Orthorhombic Sc4PdAu3Ag4 from first principles

This crystal was derived from ScAuAg (I4mm) by replacing 25% of the Au by Pd in an ordered pattern.

We optimised the atoms and lattice with plane-wave r2SCAN in our DFT code, keeping the symmetry. For comparison we relaxed it with the hybrid HSEsol (our DFT code), PBEsol (our DFT code) and the machine-learned potential SevenNet-l3i5.

Computing times, on virtual CPUs of a shared AMD EPYC server
Method | k-points | One run
r2SCAN (our DFT code) | 7×7×7 | 3.9 min on 1 CPU
PBEsol (our DFT code) | 7×7×7 | 2.8 min on 1 CPU
LAK (VASP) | 7×7×7 | not given
HSEsol (our DFT code) | 7×7×7 | 78 s on 16 CPUs
SevenNet-l3i5 | n/a | 1 s on 1 CPU
One run is the wall time to compute the 12-atom cell from scratch, at fixed geometry with those k-points, plus any analysis of its bands, orbitals and charges, which differs between methods.

HSEsol tends to make a metal's bands too wide and its moments too large, so a GGA is often nearer to measurement. HSEsol is HSE06's screened hybrid on PBEsol in place of PBE. The density of states is a broadened average over interpolated bands, and can be 20% or more from the value at the Fermi level itself.

Orthorhombic, Imm2 (No. 44), with a = 4.978 Å, b = 9.955 Å, c = 8.818 Å
Sc 4d (0, 0.253, 0.999), 2a (0, 0, 0.498), 2b (1/2, 0, 0.001)
Ag 2a (0, 0, 0.172), 2b (0, 1/2, 0.170), 4d (0, 0.253, 0.672)
Pd 2b (1/2, 0, 0.347)
Au 2a (0, 0, 0.843), 4d (0, 0.249, 0.342)

Property | r2SCAN | HSEsol | PBEsol | SevenNet-l3i5
Formation energy (eV/atom) | −0.627 | n/a | −0.621 | −0.611
Volume per atom (Å³) | 18.21 | 17.74 | 17.71 | 18.70
Bulk modulus (GPa) | n/a | n/a | 121 | 102
Density of states within 0.4 eV of E_F (states/eV per atom) | 0.40 | 0.33 | 0.42 | n/a
Shear modulus (GPa) | n/a | n/a | 49 | 28
Debye temperature from elasticity (K) | n/a | n/a | 281 | 217

It has no band gap in r2SCAN. It has none in HSEsol either.

At 0 K, r2SCAN finds no imaginary vibration at the zone centre. Its r2SCAN energy of mixing from ScAuAg and ScPdAg in the I4mm structure is −3 meV/atom.